Relaxed structures: Au2ZnSiS4

In Au2ZnSiS4 at 4 GPa, every Zn atom was replaced by Mg or Cd. Each began in the structure of Au2ZnSiS4, and the atoms and the lattice relaxed at 4 GPa within its symmetry.

Au2MgSiS4 (I-42m), at 4 GPa, relaxed in r2SCAN:
{"group": "I-42m", "cell": {"a": 5.444, "c": 10.942}, "sites": [["Au", "4d", 0, 0.5, 0.25], ["Mg", "2b", 0, 0, 0.5], ["S", "8i", 0.2257, 0.2257, 0.889], ["Si", "2a", 0, 0, 0]]}

Au2MgSiS4 (I-42m), at 4 GPa, relaxed in PBEsol:
{"group": "I-42m", "cell": {"a": 5.468, "c": 10.632}, "sites": [["Au", "4d", 0, 0.5, 0.25], ["Mg", "2b", 0, 0, 0.5], ["S", "8i", 0.2261, 0.2261, 0.8866], ["Si", "2a", 0, 0, 0]]}

Au2CdSiS4 (I-42m), at 4 GPa, relaxed in r2SCAN:
{"group": "I-42m", "cell": {"a": 5.529, "c": 10.903}, "sites": [["Au", "4d", 0, 0.5, 0.25], ["Cd", "2b", 0, 0, 0.5], ["S", "8i", 0.2191, 0.2191, 0.8851], ["Si", "2a", 0, 0, 0]]}

Au2CdSiS4 (I-42m), at 4 GPa, relaxed in PBEsol:
{"group": "I-42m", "cell": {"a": 5.5, "c": 10.758}, "sites": [["Au", "4d", 0, 0.5, 0.25], ["Cd", "2b", 0, 0, 0.5], ["S", "8i", 0.221, 0.221, 0.8832], ["Si", "2a", 0, 0, 0]]}
